Trigonal Cs4ZrSnI12 from first principles

The starting structure is that of Cs2SnCl6 (Fm-3m), with Cl replaced by I and half of the Sn replaced by Zr in one ordered arrangement.

How was it computed?
PBE: plane-wave DFT (VASP), gave the structure
PET-MAD-S 1.6+D3(BJ): machine-learned potential, relaxed for itself

Computing times, on virtual CPUs of a shared server
Method | k-points | One run
PBE (VASP) | 3×3×3 | 4.4 min on 6 CPUs
PET-MAD-S 1.6+D3(BJ) | n/a | under 1 s on 1 CPU
One run is the wall time to compute the 18-atom cell from scratch, at fixed geometry with those k-points, plus any analysis of its bands, orbitals and charges, which differs between methods.

Spin-orbit coupling is left out of the properties listed below, though the crystal holds I. The formation energy's elemental references include the I2 molecule.

Where are the atoms?
{"space_group": "R-3m (No. 166, hexagonal axes)", "abc_angstrom": [8.517, 8.517, 41.586], "angles": [90, 90, 120], "sites": [["Zr", "3b", 0, 0, 0.5], ["Sn", "3a", 0, 0, 0], ["I", "18h", 0.3217, 0.1609, 0.0405], ["I", "18h", 0.0138, 0.5069, 0.1267], ["Cs", "6c", 0, 0, 0.3747], ["Cs", "6c", 0, 0, 0.1249]]}

Zr has 6 I at 2.88 Å; Sn has 6 I at 2.91 Å.

What does the calculation predict?
Band gap (eV): PBE gives 0.65
Formation energy (eV/atom): PBE gives −1.229, PET-MAD-S 1.6+D3(BJ) gives −1.532
Volume per atom (Å³): PBE gives 48.37, PET-MAD-S 1.6+D3(BJ) gives 42.93
Harmonic-mean electron mass (m_e): PBE gives 0.463

In PBE the gap is direct; the valence edge is mainly I p; the conduction edge is mainly I p and Sn s.

What is known of its stability?
At 0 K, PET-MAD-S 1.6+D3(BJ) finds a vibration that is very soft or unstable.